Relaxed structures: HfPt2S3Se3

One point defect at a time was put into HfPt2S3Se3: S vacancy (site 1 of 3); Se vacancy (site 1 of 3); S-on-Pt antisite (next to 6 S). The perfect cell has 36 atoms. Its lattice was held, and the atoms relaxed.

HfPt2S3Se3 (P3m1), relaxed in r2SCAN+D3(BJ)-ATM+SOC:
{"group": "P3m1", "cell": {"a": 3.638, "c": 16.783}, "sites": [["Hf", "1a", 0, 0, 0.6653], ["Pt", "1a", 0, 0, 0.0086], ["Pt", "1a", 0, 0, 0.3238], ["S", "1b", "1/3", "2/3", 0.3946], ["S", "1c", "2/3", "1/3", 0.2536], ["S", "1c", "2/3", "1/3", 0.9366], ["Se", "1b", "1/3", "2/3", 0.0874], ["Se", "1b", "1/3", "2/3", 0.7607], ["Se", "1c", "2/3", "1/3", 0.5694]]}

A neutral S vacancy (site 1 of 3) in HfPt2S3Se3 (P3m1), 36-atom cell, relaxed in r2SCAN+D3(BJ):
{"group": "P3m1", "cell": {"a": 7.275, "c": 16.502}, "sites": [["Hf", "1c", "2/3", "1/3", 0.6628], ["Hf", "3d", 0.1666, 0.3331, 0.6639], ["Pt", "1c", "2/3", "1/3", 0.013], ["Pt", "1c", "2/3", "1/3", 0.3226], ["Pt", "3d", 0.1667, 0.3333, 0.0112], ["Pt", "3d", 0.1672, 0.3344, 0.3244], ["S", "1a", 0, 0, 0.9381], ["S", "1b", "1/3", "2/3", 0.3944], ["S", "3d", 0.0003, 0.5001, 0.2515], ["S", "3d", 0.3273, 0.1636, 0.3922], ["S", "3d", 0.5011, 0.0021, 0.9389], ["Se", "1a", 0, 0, 0.5668], ["Se", "1b", "1/3", "2/3", 0.091], ["Se", "1b", "1/3", "2/3", 0.7611], ["Se", "3d", 0.0013, 0.5006, 0.5657], ["Se", "3d", 0.3301, 0.1651, 0.0923], ["Se", "3d", 0.3346, 0.1673, 0.7604]]}

A neutral S vacancy (site 1 of 3) in HfPt2S3Se3 (P3m1), 36-atom cell, relaxed in rVV10:
{"group": "P3m1", "cell": {"a": 7.409, "c": 16.427}, "sites": [["Hf", "1c", "2/3", "1/3", 0.663], ["Hf", "3d", 0.1666, 0.3331, 0.6643], ["Pt", "1c", "2/3", "1/3", 0.0124], ["Pt", "1c", "2/3", "1/3", 0.3223], ["Pt", "3d", 0.1667, 0.3334, 0.0108], ["Pt", "3d", 0.1668, 0.3336, 0.3243], ["S", "1a", 0, 0, 0.9358], ["S", "1b", "1/3", "2/3", 0.3969], ["S", "3d", 0.0007, 0.5003, 0.2496], ["S", "3d", 0.3269, 0.1634, 0.3935], ["S", "3d", 0.501, 0.0021, 0.9366], ["Se", "1a", 0, 0, 0.5654], ["Se", "1b", "1/3", "2/3", 0.0928], ["Se", "1b", "1/3", "2/3", 0.7633], ["Se", "3d", 0.0018, 0.5009, 0.5641], ["Se", "3d", 0.3302, 0.1651, 0.0942], ["Se", "3d", 0.3351, 0.1675, 0.7624]]}

A neutral S vacancy (site 1 of 3) in HfPt2S3Se3 (P3m1), 36-atom cell, relaxed in r2SCAN+D3(BJ)-ATM+SOC:
{"group": "P3m1", "cell": {"a": 7.275, "c": 16.783}, "sites": [["Hf", "1c", "2/3", "1/3", 0.6628], ["Hf", "3d", 0.1666, 0.3331, 0.6638], ["Pt", "1c", "2/3", "1/3", 0.0118], ["Pt", "1c", "2/3", "1/3", 0.3237], ["Pt", "3d", 0.1666, 0.3333, 0.0103], ["Pt", "3d", 0.1676, 0.3353, 0.3257], ["S", "1a", 0, 0, 0.9382], ["S", "1b", "1/3", "2/3", 0.3956], ["S", "3d", 0.0007, 0.5003, 0.2536], ["S", "3d", 0.3275, 0.1637, 0.3923], ["S", "3d", 0.5009, 0.0019, 0.9389], ["Se", "1a", 0, 0, 0.5682], ["Se", "1b", "1/3", "2/3", 0.089], ["Se", "1b", "1/3", "2/3", 0.7594], ["Se", "3d", 0.0011, 0.5005, 0.5673], ["Se", "3d", 0.3306, 0.1653, 0.0901], ["Se", "3d", 0.3345, 0.1672, 0.7588]]}

A neutral Se vacancy (site 1 of 3) in HfPt2S3Se3 (P3m1), 36-atom cell, relaxed in r2SCAN+D3(BJ):
{"group": "P3m1", "cell": {"a": 7.275, "c": 16.502}, "sites": [["Hf", "1b", "1/3", "2/3", 0.6679], ["Hf", "3d", 0.3331, 0.1666, 0.6668], ["Pt", "1b", "1/3", "2/3", 0.0088], ["Pt", "1b", "1/3", "2/3", 0.3194], ["Pt", "3d", 0.3298, 0.1649, 0.0079], ["Pt", "3d", 0.3333, 0.1667, 0.3207], ["S", "1a", 0, 0, 0.3925], ["S", "1c", "2/3", "1/3", 0.2497], ["S", "1c", "2/3", "1/3", 0.942], ["S", "3d", 0.0019, 0.501, 0.392], ["S", "3d", 0.164, 0.328, 0.9379], ["S", "3d", 0.1654, 0.3308, 0.2485], ["Se", "1a", 0, 0, 0.7636], ["Se", "1c", "2/3", "1/3", 0.5693], ["Se", "3d", 0.0014, 0.5007, 0.0897], ["Se", "3d", 0.1672, 0.3345, 0.57], ["Se", "3d", 0.5006, 0.0011, 0.7646]]}

A neutral Se vacancy (site 1 of 3) in HfPt2S3Se3 (P3m1), 36-atom cell, relaxed in rVV10:
{"group": "P3m1", "cell": {"a": 7.409, "c": 16.427}, "sites": [["Hf", "1b", "1/3", "2/3", 0.6677], ["Hf", "3d", 0.3332, 0.1666, 0.6665], ["Pt", "1b", "1/3", "2/3", 0.0089], ["Pt", "1b", "1/3", "2/3", 0.3201], ["Pt", "3d", 0.3293, 0.1647, 0.0076], ["Pt", "3d", 0.3334, 0.1667, 0.3211], ["S", "1a", 0, 0, 0.3945], ["S", "1c", "2/3", "1/3", 0.2483], ["S", "1c", "2/3", "1/3", 0.9396], ["S", "3d", 0.0019, 0.5009, 0.3942], ["S", "3d", 0.164, 0.3279, 0.9362], ["S", "3d", 0.1656, 0.3312, 0.2471], ["Se", "1a", 0, 0, 0.765], ["Se", "1c", "2/3", "1/3", 0.5671], ["Se", "3d", 0.001, 0.5005, 0.0919], ["Se", "3d", 0.1674, 0.3348, 0.568], ["Se", "3d", 0.5007, 0.0015, 0.7662]]}

A neutral Se vacancy (site 1 of 3) in HfPt2S3Se3 (P3m1), 36-atom cell, relaxed in r2SCAN+D3(BJ)-ATM+SOC:
{"group": "P3m1", "cell": {"a": 7.275, "c": 16.783}, "sites": [["Hf", "1b", "1/3", "2/3", 0.668], ["Hf", "3d", 0.3331, 0.1666, 0.667], ["Pt", "1b", "1/3", "2/3", 0.0077], ["Pt", "1b", "1/3", "2/3", 0.3203], ["Pt", "3d", 0.3303, 0.1651, 0.0067], ["Pt", "3d", 0.3333, 0.1667, 0.3215], ["S", "1a", 0, 0, 0.3923], ["S", "1c", "2/3", "1/3", 0.2514], ["S", "1c", "2/3", "1/3", 0.9413], ["S", "3d", 0.0017, 0.5008, 0.3918], ["S", "3d", 0.164, 0.328, 0.9379], ["S", "3d", 0.1656, 0.3311, 0.2504], ["Se", "1a", 0, 0, 0.7623], ["Se", "1c", "2/3", "1/3", 0.5711], ["Se", "3d", 0.0012, 0.5006, 0.0875], ["Se", "3d", 0.1672, 0.3344, 0.5717], ["Se", "3d", 0.5005, 0.0009, 0.7632]]}

A neutral S-on-Pt antisite (next to 6 S) in HfPt2S3Se3 (P3m1), 36-atom cell, relaxed in r2SCAN+D3(BJ):
{"group": "P3m1", "cell": {"a": 7.275, "c": 16.502}, "sites": [["Hf", "1a", 0, 0, 0.6659], ["Hf", "3d", 0, 0.5, 0.6663], ["Pt", "1a", 0, 0, 0.0101], ["Pt", "3d", 0.0001, 0.5001, 0.3213], ["Pt", "3d", 0.0003, 0.5001, 0.0099], ["S", "1a", 0, 0, 0.3228], ["S", "1b", "1/3", "2/3", 0.2499], ["S", "1b", "1/3", "2/3", 0.9366], ["S", "1c", "2/3", "1/3", 0.3933], ["S", "3d", 0.1723, 0.3447, 0.3967], ["S", "3d", 0.3334, 0.1667, 0.937], ["S", "3d", 0.3421, 0.171, 0.2469], ["Se", "1b", "1/3", "2/3", 0.5693], ["Se", "1c", "2/3", "1/3", 0.0901], ["Se", "1c", "2/3", "1/3", 0.7634], ["Se", "3d", 0.1664, 0.3329, 0.7631], ["Se", "3d", 0.1668, 0.3337, 0.0898], ["Se", "3d", 0.3336, 0.1668, 0.5686]]}

A neutral S-on-Pt antisite (next to 6 S) in HfPt2S3Se3 (P3m1), 36-atom cell, relaxed in rVV10:
{"group": "P3m1", "cell": {"a": 7.409, "c": 16.427}, "sites": [["Hf", "1a", 0, 0, 0.6655], ["Hf", "3d", 0.0001, 0.5001, 0.6661], ["Pt", "1a", 0, 0, 0.0101], ["Pt", "3d", 0.0001, 0.5, 0.3215], ["Pt", "3d", 0.0005, 0.5002, 0.0098], ["S", "1a", 0, 0, 0.3234], ["S", "1b", "1/3", "2/3", 0.248], ["S", "1b", "1/3", "2/3", 0.9346], ["S", "1c", "2/3", "1/3", 0.3955], ["S", "3d", 0.1729, 0.3457, 0.3989], ["S", "3d", 0.3336, 0.1668, 0.9352], ["S", "3d", 0.3442, 0.1721, 0.2449], ["Se", "1b", "1/3", "2/3", 0.5669], ["Se", "1c", "2/3", "1/3", 0.0927], ["Se", "1c", "2/3", "1/3", 0.7649], ["Se", "3d", 0.1666, 0.3331, 0.7646], ["Se", "3d", 0.1669, 0.3337, 0.092], ["Se", "3d", 0.3333, 0.1667, 0.5666]]}

A neutral S-on-Pt antisite (next to 6 S) in HfPt2S3Se3 (P3m1), 36-atom cell, relaxed in r2SCAN+D3(BJ)-ATM+SOC:
{"group": "P3m1", "cell": {"a": 7.275, "c": 16.783}, "sites": [["Hf", "1a", 0, 0, 0.6658], ["Hf", "3d", 0.5, 0, 0.6661], ["Pt", "1a", 0, 0, 0.0084], ["Pt", "3d", 0, 0.5, 0.3232], ["Pt", "3d", 0.0002, 0.5001, 0.0082], ["S", "1a", 0, 0, 0.3243], ["S", "1b", "1/3", "2/3", 0.2528], ["S", "1b", "1/3", "2/3", 0.9362], ["S", "1c", "2/3", "1/3", 0.3941], ["S", "3d", 0.1721, 0.3441, 0.3973], ["S", "3d", 0.3333, 0.1667, 0.9365], ["S", "3d", 0.343, 0.1715, 0.2497], ["Se", "1b", "1/3", "2/3", 0.5706], ["Se", "1c", "2/3", "1/3", 0.0872], ["Se", "1c", "2/3", "1/3", 0.7616], ["Se", "3d", 0.1665, 0.333, 0.7614], ["Se", "3d", 0.1668, 0.3336, 0.0871], ["Se", "3d", 0.3335, 0.1668, 0.5701]]}
